Tetragonal Hf4MoIr3 from first principles

This crystal was modelled from Zr4MoIr3 (I4/mmm) by replacing Zr by Hf.

Structure relaxed by r2SCAN in our DFT code. Relaxed separately: PBEsol (our DFT code) and the machine-learned potential PET-OMat-S.

Computing times, on virtual CPUs of a shared AMD EPYC server
Method | k-points | One run
r2SCAN (our DFT code) | 9×9×9 | 98 s on 1 CPU
r2SCAN (GPAW) | 9×9×9 | not given
PBEsol (our DFT code) | 9×9×9 | 56 s on 1 CPU
MVS (VASP) | 9×9×9 | not given
r2SCAN+SOC (our DFT code) | 9×9×9 | 3.3 min on 8 CPUs
HSE06 (our DFT code) | 7×7×7 | 75 s on 8 CPUs
PET-OMat-S | n/a | under 1 s on 1 CPU
One run is the wall time to compute the 8-atom cell from scratch, at fixed geometry with those k-points, plus any analysis of its bands, orbitals and charges, which differs between methods.

The density of states is a broadened average over interpolated bands, and can be 20% or more from the value at the Fermi level itself.

data_Hf4MoIr3
_symmetry_space_group_name_H-M 'I4/mmm'
_symmetry_Int_Tables_number 139
_cell_length_a 4.656
_cell_length_b 4.656
_cell_length_c 12.85
_cell_angle_alpha 90
_cell_angle_beta 90
_cell_angle_gamma 90
loop_
_atom_site_label
_atom_site_fract_x
_atom_site_fract_y
_atom_site_fract_z
Hf1 0 0.5 0.1249
Mo1 0 0 0
Ir1 0 0 0.5
Ir2 0 0 0.2511

Property | r2SCAN | PBEsol | PET-OMat-S
Formation energy (eV/atom) | −0.868 | −0.776 | −0.823
Volume per atom (Å³) | 17.41 | 17.07 | 17.60
Bulk modulus (GPa) | n/a | 217 | 198
Density of states at E_F (states/eV per atom) | 0.34 | 0.38 | n/a
Shear modulus (GPa) | n/a | 91 | 72
Debye temperature from elasticity (K) | n/a | 300 | 270
Highest phonon at Γ (cm⁻¹) | n/a | 219 | 211

It has no band gap in r2SCAN, and the states at the Fermi level are mainly Hf d and Ir d. It has none in HSE06 either.

At 0 K, PBEsol finds no imaginary vibration at the zone centre.